Relaxed structures: Ti2TaAlC2

The amount of Nb in Ti2TaAlC2 was varied, by putting it in place of one Ta atom in cells of 36 and 24 atoms. In each cell the atoms and the lattice relaxed.

Nb substituting for Ta in Ti2TaAlC2 (P63mc), 16.7% Nb, relaxed in PBEsol (VASP):
{"group": "P31m", "cell": {"a": 5.319, "c": 18.523}, "sites": [["Al", "3c", 0, 0.6652, 0.7519], ["Al", "3c", 0, 0.6667, 0.2519], ["C", "1a", 0, 0, 0.0664], ["C", "1a", 0, 0, 0.4298], ["C", "2b", "1/3", "2/3", 0.0664], ["C", "2b", "1/3", "2/3", 0.4297], ["C", "3c", 0, 0.3332, 0.9299], ["C", "3c", 0, 0.3343, 0.5662], ["Nb", "1a", 0, 0, 0.6305], ["Ta", "2b", "1/3", "2/3", 0.6301], ["Ta", "3c", 0, 0.3333, 0.1303], ["Ti", "1a", 0, 0, 0.8724], ["Ti", "2b", "1/3", "2/3", 0.8726], ["Ti", "3c", 0, 0.3334, 0.3723], ["Ti", "3c", 0, 0.6667, 0.9993], ["Ti", "3c", 0, 0.6672, 0.4992]]}

Nb substituting for Ta in Ti2TaAlC2 (P63mc), 25% Nb, relaxed in PBEsol (VASP):
24
Lattice="3.0715 0 0 -1.5358 2.66 0 0 0 37.0572" pbc="T T T"
Ti 0 0 0.005
C 0 1.773 1.293
Ti 1.536 0.887 2.354
Al 0 0 4.597
Nb 1.536 0.887 6.857
C 0 1.773 8.044
Ti 0 0 9.283
C 1.536 0.887 10.572
Ti 0 1.773 11.634
Al 0 0 13.867
Ta 0 1.773 16.12
C 1.536 0.887 17.303
Ti 0 0 18.546
C 0 1.773 19.832
Ti 1.536 0.887 20.894
Al 0 0 23.126
Ta 1.536 0.887 25.378
C 0 1.773 26.562
Ti 0 0 27.804
C 1.536 0.887 29.091
Ti 0 1.773 30.152
Al 0 0 32.384
Ta 0 1.773 34.638
C 1.536 0.887 35.821

Nb substituting for Ta in Ti2TaAlC2 (P63mc), 25% Nb, relaxed in r2SCAN (GPAW):
24
Lattice="3.088 0 0 -1.544 2.6743 0 0 0 37.326" pbc="T T T"
Ti 0 0 0.002
C 0 1.783 1.304
Ti 1.544 0.891 2.379
Al 0 0 4.635
Nb 1.544 0.891 6.898
C 0 1.783 8.093
Ti 0 0 9.349
C 1.544 0.891 10.655
Ti 0 1.783 11.731
Al 0 0 13.978
Ta 0 1.783 16.23
C 1.544 0.891 17.416
Ti 0 0 18.679
C 0 1.783 19.98
Ti 1.544 0.891 21.057
Al 0 0 23.303
Ta 1.544 0.891 25.555
C 0 1.783 26.741
Ti 0 0 28.004
C 1.544 0.891 29.305
Ti 0 1.783 30.382
Al 0 0 32.628
Ta 0 1.783 34.88
C 1.544 0.891 36.066
